Relaxed structures: RbK5Cl6

Films of RbK5Cl6 with (010) faces were cut to different thicknesses. Each has the bulk's composition, and bare surfaces. Indices refer to the conventional cell of the ordered crystal (C2/m). On the cubic axes of the simpler crystal in which K and Rb aren't told apart, (010) is of the type {110}. The in-plane lattice was held at the bulk's, and all atoms relaxed.

RbK5Cl6 (C2/m), relaxed in PBEsol (GPAW):
{"group": "C2/m", "cell": {"a": 7.684, "b": 13.307, "c": 7.682, "beta": 109.49}, "sites": [["Cl", "4i", 0.2439, 0, 0.2545], ["Cl", "8j", 0.2447, 0.1705, 0.746], ["K", "2c", 0, 0, 0.5], ["K", "4g", 0, 0.1669, 0], ["K", "4h", 0, 0.3345, 0.5], ["Rb", "2b", 0, 0.5, 0]]}

The (010) surface of RbK5Cl6 (C2/m), 6.7 Å film, relaxed in PBEsol (GPAW):
12
Lattice="7.6818 -0.0001 0 -2.5635 7.2435 0 0 0 17.5534" pbc="T T F"
Cl 1.316 1.862 6.554
Cl 3.803 5.381 6.554
K 3.841 0 6.656
K -1.282 3.622 6.656
Rb 0 0 8.777
Cl 5.075 1.843 8.777
K 2.559 3.622 8.777
Cl 0.043 5.401 8.777
K 3.841 0 10.897
K -1.282 3.622 10.897
Cl 1.316 1.862 10.999
Cl 3.803 5.381 10.999

The (010) surface of RbK5Cl6 (C2/m), 13.4 Å film, relaxed in PBEsol (GPAW):
24
Lattice="7.6818 -0.0001 0 -2.5635 7.2435 0 0 0 24.2357" pbc="T T F"
Cl 1.317 1.862 6.547
Cl 3.801 5.382 6.547
K 3.841 0 6.664
K -1.282 3.622 6.663
Rb 0 0 8.72
Cl 5.072 1.848 8.742
K 2.559 3.622 8.715
Cl 0.046 5.395 8.742
K 3.841 0 11.009
K -1.282 3.622 11.028
Cl 1.294 1.847 11.057
Cl 3.824 5.397 11.057
K 0 0 13.208
Cl 5.106 1.775 13.178
K 2.559 3.622 13.227
Cl 0.013 5.468 13.178
K 3.841 0 15.52
Cl 1.328 1.774 15.494
Rb -1.282 3.622 15.515
Cl 3.791 5.47 15.494
K 0 0 17.573
K 2.559 3.622 17.572
Cl 5.083 1.76 17.688
Cl 0.035 5.483 17.688

The (010) surface of RbK5Cl6 (C2/m), 20.0 Å film, relaxed in PBEsol (GPAW):
36
Lattice="7.6818 -0.0001 0 -2.5635 7.2435 0 0 0 30.918" pbc="T T F"
Cl 1.317 1.862 6.54
Cl 3.801 5.382 6.54
K 3.841 0 6.655
K -1.282 3.622 6.653
Rb 0 0 8.715
Cl 5.073 1.848 8.733
K 2.559 3.622 8.71
Cl 0.046 5.395 8.733
K 3.841 0 10.994
Cl 1.294 1.848 11.048
K -1.282 3.622 11.011
Cl 3.824 5.396 11.048
K 0 0 13.217
Cl 5.104 1.774 13.173
K 2.559 3.622 13.234
Cl 0.015 5.469 13.173
K 3.841 0 15.459
Cl 1.331 1.767 15.459
Rb -1.282 3.622 15.459
Cl 3.787 5.477 15.459
K 0 0 17.701
Cl 5.104 1.774 17.745
K 2.559 3.622 17.684
Cl 0.015 5.469 17.745
K 3.841 0 19.924
Cl 1.294 1.848 19.87
K -1.282 3.622 19.907
Cl 3.824 5.396 19.87
Rb 0 0 22.203
Cl 5.073 1.848 22.185
K 2.559 3.622 22.208
Cl 0.046 5.395 22.185
K 3.841 0 24.263
K -1.282 3.622 24.265
Cl 1.317 1.862 24.378
Cl 3.801 5.382 24.378
